Relaxed structures: W2MoGe2Si4

Films of W2MoGe2Si4 with (010) faces were cut to different thicknesses. Each has the bulk's composition, and bare surfaces. Indices refer to the conventional cell of the ordered crystal (Imm2). The in-plane lattice was held at the bulk's, and all atoms relaxed.

The (010) surface of W2MoGe2Si4 (Imm2), 4.9 Å film, relaxed in PBE:
9
Lattice="3.2637 0 0 0 8.0053 0 0 0 16.2511" pbc="T T F"
Ge 0 2.681 6.294
Si 0 5.323 6.546
W 0 7.984 6.919
Si 1.632 1.57 8.126
Mo 1.632 4.025 8.126
Si 1.632 6.459 8.126
W 0 7.984 9.332
Si 0 5.323 9.705
Ge 0 2.681 9.957

The (010) surface of W2MoGe2Si4 (Imm2), 9.8 Å film, relaxed in PBE:
18
Lattice="3.2637 0 0 0 8.0053 0 0 0 21.1505" pbc="T T F"
Ge 0 2.58 6.378
Si 0 5.453 6.615
W 0 7.964 6.716
Si 1.632 1.328 8.077
Mo 1.632 4.042 8.127
Si 1.632 6.666 8.15
Ge 0 2.659 9.71
Si 0 5.33 9.702
W 0 0.003 9.771
Si 1.632 1.327 11.449
W 1.632 4.006 11.38
Ge 1.632 6.661 11.44
Mo 0 0.04 13.023
Si 0 2.663 13
Si 0 5.33 13.074
W 1.632 3.961 14.435
Si 1.632 1.45 14.536
Ge 1.632 6.583 14.772

The (010) surface of W2MoGe2Si4 (Imm2), 14.7 Å film, relaxed in PBE:
27
Lattice="3.2637 0 0 0 8.0053 0 0 0 26.05" pbc="T T F"
Ge 0 2.597 6.37
Si 0 5.44 6.606
W 0 7.963 6.726
Si 1.632 1.335 8.074
Si 1.632 6.66 8.144
Mo 1.632 4.044 8.154
Ge 0 2.663 9.722
Si 0 5.322 9.708
W 0 0.003 9.776
Si 1.632 1.336 11.431
W 1.632 4 11.424
Ge 1.632 6.669 11.408
Mo 0 0.051 13.025
Si 0 2.678 13.025
Si 0 5.274 13.025
Si 1.632 1.336 14.619
W 1.632 4 14.626
Ge 1.632 6.669 14.642
W 0 0.003 16.274
Ge 0 2.663 16.328
Si 0 5.322 16.342
Mo 1.632 4.044 17.896
Si 1.632 6.66 17.905
Si 1.632 1.335 17.976
W 0 7.963 19.324
Si 0 5.44 19.444
Ge 0 2.597 19.679

The (010) surface of W2MoGe2Si4 (Imm2), 19.6 Å film, relaxed in PBE:
36
Lattice="3.2637 0 0 0 8.0053 0 0 0 30.9494" pbc="T T F"
Ge 0 2.597 6.371
Si 0 5.441 6.607
W 0 7.965 6.713
Si 1.632 1.332 8.067
Mo 1.632 4.045 8.144
Si 1.632 6.665 8.137
Ge 0 2.664 9.716
Si 0 5.322 9.703
W 0 0.003 9.773
Si 1.632 1.332 11.426
W 1.632 4.002 11.42
Ge 1.632 6.672 11.405
Mo 0 0.053 13.035
Si 0 2.679 13.014
Si 0 5.271 13.018
Si 1.632 1.327 14.62
W 1.632 3.999 14.634
Ge 1.632 6.676 14.65
Ge 0 2.674 16.299
Si 0 5.329 16.329
W 0 8.002 16.315
Si 1.632 1.268 17.931
Mo 1.632 4.056 17.915
Si 1.632 6.682 17.936
Ge 0 2.67 19.545
Si 0 5.335 19.523
W 0 8.004 19.53
Si 1.632 1.319 21.246
W 1.632 4.006 21.177
Ge 1.632 6.667 21.233
Mo 0 0.042 22.806
Si 0 2.662 22.813
Si 0 5.334 22.883
W 1.632 3.962 24.237
Si 1.632 1.439 24.342
Ge 1.632 6.6 24.578
